Relaxed structures: CrAl2

Films of CrAl2 with (001) faces were cut to different thicknesses. Each has the bulk's composition, and bare surfaces. The in-plane lattice was held at the bulk's, and all atoms relaxed.

CrAl2 (I41/amd), spin-polarized, relaxed in PBEsol:
{"group": "I4_1/amd", "origin": 2, "cell": {"a": 3.825, "c": 23.062}, "sites": [["Al", "8e", 0, 0.25, 0.1251], ["Al", "8e", 0, 0.25, 0.7879], ["Cr", "8e", 0, 0.25, 0.2967]]}

The (001) surface of CrAl2 (I41/amd), 5.8 Å film, spin-polarized, relaxed in r2SCAN:
6
Lattice="3.848 0 0 0 3.848 0 0 0 17.0154" pbc="T T F"
Al 0 0 6.433
Cr 1.924 1.924 6.604
Al 1.924 0 8.508
Al 0 1.924 8.508
Cr 1.924 1.924 10.411
Al 0 0 10.582

The (001) surface of CrAl2 (I41/amd), 5.8 Å film, spin-polarized, relaxed in PBEsol:
6
Lattice="3.8246 0 0 0 3.8246 0 0 0 17.0154" pbc="T T F"
Al 0 0 6.408
Cr 1.912 1.912 6.742
Al 1.912 0 8.508
Al 0 1.912 8.508
Cr 1.912 1.912 10.273
Al 0 0 10.607

The (001) surface of CrAl2 (I41/amd), 11.5 Å film, spin-polarized, relaxed in r2SCAN:
12
Lattice="3.848 0 0 0 3.848 0 0 0 22.78" pbc="T T F"
Al 0 0 6.337
Cr 1.924 1.924 6.493
Al 1.924 0 8.405
Al 0 1.924 8.41
Cr 1.924 1.924 10.306
Al 0 0 10.462
Al 0 1.924 12.318
Cr 1.924 0 12.474
Al 0 0 14.37
Al 1.924 1.924 14.375
Cr 1.924 0 16.287
Al 0 1.924 16.443

The (001) surface of CrAl2 (I41/amd), 11.5 Å film, spin-polarized, relaxed in PBEsol:
12
Lattice="3.8246 0 0 0 3.8246 0 0 0 22.78" pbc="T T F"
Al 0 0 6.399
Cr 1.912 1.912 6.717
Al 1.912 0 8.499
Al 0 1.912 8.497
Cr 1.912 1.912 10.318
Al 0 0 10.505
Al 0 1.912 12.275
Cr 1.912 0 12.462
Al 0 0 14.283
Al 1.912 1.912 14.281
Cr 1.912 0 16.063
Al 0 1.912 16.381

The (001) surface of CrAl2 (I41/amd), 17.3 Å film, spin-polarized, relaxed in r2SCAN:
18
Lattice="3.848 0 0 0 3.848 0 0 0 28.5447" pbc="T T F"
Al 0 0 6.267
Cr 1.924 1.924 6.402
Al 1.924 0 8.326
Al 0 1.924 8.328
Cr 1.924 1.924 10.231
Al 0 0 10.38
Al 0 1.924 12.224
Cr 1.924 0 12.394
Al 0 0 14.268
Al 1.924 1.924 14.277
Cr 1.924 0 16.151
Al 0 1.924 16.321
Al 1.924 1.924 18.164
Cr 0 0 18.314
Al 1.924 0 20.219
Al 0 1.924 20.217
Cr 0 0 22.143
Al 1.924 1.924 22.278

The (001) surface of CrAl2 (I41/amd), 17.3 Å film, spin-polarized, relaxed in PBEsol:
18
Lattice="3.8246 0 0 0 3.8246 0 0 0 28.5447" pbc="T T F"
Al 0 0 6.403
Cr 1.912 1.912 6.732
Al 1.912 0 8.505
Al 0 1.912 8.504
Cr 1.912 1.912 10.328
Al 0 0 10.508
Al 0 1.912 12.264
Cr 1.912 0 12.483
Al 0 0 14.274
Al 1.912 1.912 14.27
Cr 1.912 0 16.062
Al 0 1.912 16.28
Al 1.912 1.912 18.037
Cr 0 0 18.216
Al 1.912 0 20.04
Al 0 1.912 20.041
Cr 0 0 21.812
Al 1.912 1.912 22.141
